Relaxed structures: ZrTiSi4

Films of ZrTiSi4 with (010) faces were cut to different thicknesses. Each has the bulk's composition, and bare surfaces. Indices refer to the conventional cell of the ordered crystal (Amm2). The in-plane lattice was held at the bulk's, and all atoms relaxed.

The (010) surface of ZrTiSi4 (Amm2), 9.0 Å film, relaxed in PBEsol:
30
Lattice="3.605 0 0 0 14.0155 0 0 0 20.1863" pbc="T T F"
Si 1.802 13.568 6.305
Si 0 1.089 6.399
Zr 0 5.473 6.51
Si 1.802 3.344 6.575
Si 0 10.275 6.566
Ti 1.802 8.42 6.653
Si 1.802 6.262 8.247
Zr 0 12.598 8.219
Si 0 3.387 8.286
Si 0 7.889 8.3
Si 1.802 10.435 8.261
Ti 1.802 1.418 8.391
Si 0 0.855 10.093
Si 1.802 3.41 10.093
Zr 0 5.55 10.093
Ti 1.802 8.406 10.093
Si 0 10.419 10.093
Si 1.802 13.273 10.093
Ti 1.802 1.418 11.795
Si 0 3.387 11.901
Si 1.802 6.262 11.939
Si 0 7.889 11.886
Si 1.802 10.435 11.926
Zr 0 12.598 11.967
Ti 1.802 8.42 13.533
Si 1.802 3.344 13.611
Si 0 10.275 13.62
Zr 0 5.473 13.676
Si 0 1.089 13.788
Si 1.802 13.568 13.882

The (010) surface of ZrTiSi4 (Amm2), 9.0 Å film, relaxed in r2SCAN:
30
Lattice="3.6121 0 0 0 14.2691 0 0 0 20.1863" pbc="T T F"
Si 1.806 13.867 6.298
Si 0 1.091 6.367
Zr 0 5.554 6.513
Si 1.806 3.41 6.575
Si 0 10.44 6.57
Ti 1.806 8.588 6.653
Si 1.806 6.41 8.241
Zr 0 12.807 8.208
Si 0 3.444 8.275
Si 0 8.007 8.294
Si 1.806 10.611 8.253
Ti 1.806 1.46 8.384
Si 0 0.843 10.093
Si 1.806 3.463 10.093
Zr 0 5.64 10.093
Ti 1.806 8.566 10.093
Si 0 10.598 10.093
Si 1.806 13.549 10.093
Ti 1.806 1.46 11.803
Si 0 3.444 11.912
Si 1.806 6.41 11.946
Si 0 8.007 11.892
Si 1.806 10.611 11.934
Zr 0 12.807 11.979
Ti 1.806 8.588 13.533
Si 1.806 3.41 13.611
Si 0 10.44 13.616
Zr 0 5.554 13.673
Si 0 1.091 13.819
Si 1.806 13.867 13.888
